Relaxed structures: MnRh2Ga

In MnRh2Ga, one Ga atom in 8 was replaced by Li, Al or In. All runs used one cell of 32 atoms, in which the atoms and the lattice relaxed.

MnRh2Ga (P4/mmm), spin-polarized, relaxed in r2SCAN:
{"group": "P4/mmm", "cell": {"a": 4.248, "c": 3.034}, "sites": [["Ga", "1c", 0.5, 0.5, 0], ["Mn", "1a", 0, 0, 0], ["Rh", "2e", 0, 0.5, 0.5]]}

Li substituting for Ga in MnRh2Ga (P4/mmm), 1 in 8, spin-polarized, relaxed in r2SCAN:
{"group": "I4/mmm", "cell": {"a": 8.48, "c": 12.116}, "sites": [["Ga", "2b", 0, 0, 0.5], ["Ga", "4c", 0, 0.5, 0], ["Ga", "4d", 0, 0.5, 0.25], ["Ga", "4e", 0, 0, 0.2439], ["Li", "2a", 0, 0, 0], ["Mn", "8f", 0.25, 0.25, 0.25], ["Mn", "8h", 0.2476, 0.2476, 0], ["Rh", "16n", 0, 0.2482, 0.3754], ["Rh", "16n", 0, 0.2535, 0.126]]}

Li substituting for Ga in MnRh2Ga (P4/mmm), 1 in 8, spin-polarized, relaxed in PBEsol:
{"group": "I4/mmm", "cell": {"a": 8.352, "c": 12.108}, "sites": [["Ga", "2b", 0, 0, 0.5], ["Ga", "4c", 0, 0.5, 0], ["Ga", "4d", 0, 0.5, 0.25], ["Ga", "4e", 0, 0, 0.2448], ["Li", "2a", 0, 0, 0], ["Mn", "8f", 0.25, 0.25, 0.25], ["Mn", "8h", 0.2477, 0.2477, 0], ["Rh", "16n", 0, 0.2486, 0.3752], ["Rh", "16n", 0, 0.2523, 0.1253]]}

Al substituting for Ga in MnRh2Ga (P4/mmm), 1 in 8, spin-polarized, relaxed in r2SCAN:
{"group": "I4/mmm", "cell": {"a": 8.496, "c": 12.12}, "sites": [["Al", "2b", 0, 0, 0.5], ["Ga", "2a", 0, 0, 0], ["Ga", "4c", 0, 0.5, 0], ["Ga", "4d", 0, 0.5, 0.25], ["Ga", "4e", 0, 0, 0.2513], ["Mn", "8f", 0.25, 0.25, 0.25], ["Mn", "8h", 0.25, 0.25, 0.5], ["Rh", "16n", 0, 0.2499, 0.3755], ["Rh", "16n", 0, 0.2499, 0.1252]]}

Al substituting for Ga in MnRh2Ga (P4/mmm), 1 in 8, spin-polarized, relaxed in PBEsol:
{"group": "I4/mmm", "cell": {"a": 8.394, "c": 12.081}, "sites": [["Al", "2a", 0, 0, 0], ["Ga", "2b", 0, 0, 0.5], ["Ga", "4c", 0, 0.5, 0], ["Ga", "4d", 0, 0.5, 0.25], ["Ga", "4e", 0, 0, 0.249], ["Mn", "8f", 0.25, 0.25, 0.25], ["Mn", "8h", 0.25, 0.25, 0], ["Rh", "16n", 0, 0.2499, 0.1245], ["Rh", "16n", 0, 0.25, 0.3749]]}

In substituting for Ga in MnRh2Ga (P4/mmm), 1 in 8, spin-polarized, relaxed in r2SCAN:
{"group": "I4/mmm", "cell": {"a": 8.538, "c": 12.197}, "sites": [["Ga", "2a", 0, 0, 0], ["Ga", "4c", 0, 0.5, 0], ["Ga", "4d", 0, 0.5, 0.25], ["Ga", "4e", 0, 0, 0.2496], ["In", "2b", 0, 0, 0.5], ["Mn", "8f", 0.25, 0.25, 0.25], ["Mn", "8h", 0.2495, 0.2495, 0], ["Rh", "16n", 0, 0.249, 0.1248], ["Rh", "16n", 0, 0.2564, 0.372]]}

In substituting for Ga in MnRh2Ga (P4/mmm), 1 in 8, spin-polarized, relaxed in PBEsol:
{"group": "I4/mmm", "cell": {"a": 8.429, "c": 12.167}, "sites": [["Ga", "2a", 0, 0, 0], ["Ga", "4c", 0, 0.5, 0], ["Ga", "4d", 0, 0.5, 0.25], ["Ga", "4e", 0, 0, 0.2499], ["In", "2b", 0, 0, 0.5], ["Mn", "8f", 0.25, 0.25, 0.25], ["Mn", "8h", 0.2495, 0.2495, 0], ["Rh", "16n", 0, 0.249, 0.1249], ["Rh", "16n", 0, 0.2561, 0.3718]]}
